Crystal record: K4Au4Se3S (Pm)

This crystal was modelled from KCuS (Pnma) by replacing Cu by Au, then replacing 75% of the S by Se in an ordered pattern.

Structure relaxed by r2SCAN in our DFT code. Also run on that structure: G0W0@HSE06 (VASP). Relaxed separately: PBEsol (our DFT code).

Computing times, on virtual CPUs of a shared AMD EPYC server
Method | k-points | One run
r2SCAN (our DFT code) | 3×4×4 | 1.8 min on 1 CPU
PBEsol (our DFT code) | 3×4×4 | 70 s on 1 CPU
r2SCAN+SOC (our DFT code) | 3×4×4 | 1.7 min on 4 CPUs
HSE06 (our DFT code) | 2×3×2 | 82 s on 2 CPUs
HSE12 (VASP) | 2×3×2 | not given
G0W0@HSE06 (VASP) | 1×2×2 | not given
evGW0@r2SCAN (VASP) | 1×2×2 | not given
One run is the wall time to compute the 12-atom cell from scratch, at fixed geometry with those k-points, plus any analysis of its bands, orbitals and charges, which differs between methods.

The G0W0@HSE06 gap is rough, as its basis and k-mesh aren't fully converged. The formation energy's elemental references include the S8 molecule.

data_K4Au4Se3S
_symmetry_space_group_name_H-M 'Pm'
_symmetry_Int_Tables_number 6
_cell_length_a 5.969
_cell_length_b 6.273
_cell_length_c 10.419
_cell_angle_alpha 90
_cell_angle_beta 90.43
_cell_angle_gamma 90
loop_
_atom_site_label
_atom_site_fract_x
_atom_site_fract_y
_atom_site_fract_z
Se1 0.763 0 0.5911
Se2 0.2241 0.5 0.4039
Se3 0.266 0.5 0.9123
S1 0.7485 0 0.0866
K1 0.4352 0 0.8405
K2 0.5882 0.5 0.171
K3 0.9235 0.5 0.6676
K4 0.0672 0 0.3281
Au1 0.999 0.2457 0.0011
Au2 0.4932 0.2502 0.4983

Band gap (eV): r2SCAN gives 2.32, G0W0@HSE06 gives 3.54, PBEsol gives 1.94
Formation energy (eV/atom): r2SCAN gives −0.848, PBEsol gives −0.684
Volume per atom (Å³): r2SCAN gives 32.51, PBEsol gives 32.26
Bulk modulus (GPa): PBEsol gives 10
Harmonic-mean electron mass (m_e): r2SCAN gives 0.465, PBEsol gives 0.417

In r2SCAN the gap is indirect; the valence edge is mainly Se p and Au d. The self-consistent evGW0@r2SCAN in the program VASP gives a band gap of 3.45 eV.

At 0 K, r2SCAN finds a vibration that is very soft or unstable.